Relaxed structures: LaIn

In LaIn, every In atom was replaced by Mg or Zn. Each began in the structure of LaIn, and the atoms and the lattice relaxed within its symmetry.

LaIn (Imma), relaxed in r2SCAN (our DFT code):
{"group": "Imma", "cell": {"a": 4.312, "b": 5.121, "c": 10.995}, "sites": [["In", "4e", 0, 0.25, 0.6582], ["La", "4e", 0, 0.25, 0.1137]]}

LaIn (Imma), relaxed in PBEsol (our DFT code):
{"group": "Imma", "cell": {"a": 4.277, "b": 5.051, "c": 10.636}, "sites": [["In", "4e", 0, 0.25, 0.3447], ["La", "4e", 0, 0.25, 0.8877]]}

LaIn (Imma), relaxed in AM05 (VASP):
{"group": "Imma", "cell": {"a": 4.275, "b": 5.066, "c": 10.665}, "sites": [["In", "4e", 0, 0.25, 0.3448], ["La", "4e", 0, 0.25, 0.8872]]}

LaIn (Imma), relaxed in optB88-vdW (CP2K):
{"group": "Imma", "cell": {"a": 4.344, "b": 5.133, "c": 11.082}, "sites": [["In", "4e", 0, 0.25, 0.3458], ["La", "4e", 0, 0.25, 0.885]]}

LaMg (Imma), relaxed in r2SCAN (our DFT code):
{"group": "Imma", "cell": {"a": 3.881, "b": 5.667, "c": 11.211}, "sites": [["La", "4e", 0, 0.25, 0.1169], ["Mg", "4e", 0, 0.25, 0.6486]]}

LaMg (Imma), relaxed in PBEsol (our DFT code):
{"group": "Imma", "cell": {"a": 3.791, "b": 5.599, "c": 11.019}, "sites": [["La", "4e", 0, 0.25, 0.8809], ["Mg", "4e", 0, 0.25, 0.3549]]}

LaMg (Imma), relaxed in optB88-vdW (CP2K):
{"group": "Imma", "cell": {"a": 3.938, "b": 5.647, "c": 11.342}, "sites": [["La", "4e", 0, 0.25, 0.1155], ["Mg", "4e", 0, 0.25, 0.6482]]}

LaZn (Imma), relaxed in r2SCAN (our DFT code):
{"group": "Imma", "cell": {"a": 3.735, "b": 5.064, "c": 10.658}, "sites": [["La", "4e", 0, 0.25, 0.1049], ["Zn", "4e", 0, 0.25, 0.6682]]}

LaZn (Imma), relaxed in PBEsol (our DFT code):
{"group": "Imma", "cell": {"a": 3.668, "b": 5.02, "c": 10.407}, "sites": [["La", "4e", 0, 0.25, 0.8952], ["Zn", "4e", 0, 0.25, 0.3347]]}

LaZn (Imma), relaxed in AM05 (VASP):
{"group": "Imma", "cell": {"a": 3.668, "b": 5.035, "c": 10.429}, "sites": [["La", "4e", 0, 0.25, 0.1053], ["Zn", "4e", 0, 0.25, 0.6649]]}

LaZn (Imma), relaxed in optB88-vdW (CP2K):
{"group": "Imma", "cell": {"a": 3.781, "b": 5.106, "c": 10.858}, "sites": [["La", "4e", 0, 0.25, 0.1087], ["Zn", "4e", 0, 0.25, 0.6633]]}

LaMg (Imma), held on the lattice of LaIn, relaxed in r2SCAN (our DFT code):
{"group": "Imma", "cell": {"a": 4.311, "b": 5.122, "c": 10.994}, "sites": [["La", "4e", 0, 0.25, 0.1146], ["Mg", "4e", 0, 0.25, 0.6488]]}

LaMg (Imma), held on the lattice of LaIn, relaxed in PBEsol (our DFT code):
{"group": "Imma", "cell": {"a": 4.277, "b": 5.051, "c": 10.636}, "sites": [["La", "4e", 0, 0.25, 0.8835], ["Mg", "4e", 0, 0.25, 0.356]]}

LaMg (Imma), held on the lattice of LaIn, relaxed in optB88-vdW (CP2K):
{"group": "Imma", "cell": {"a": 4.344, "b": 5.132, "c": 11.083}, "sites": [["La", "4e", 0, 0.25, 0.1158], ["Mg", "4e", 0, 0.25, 0.648]]}
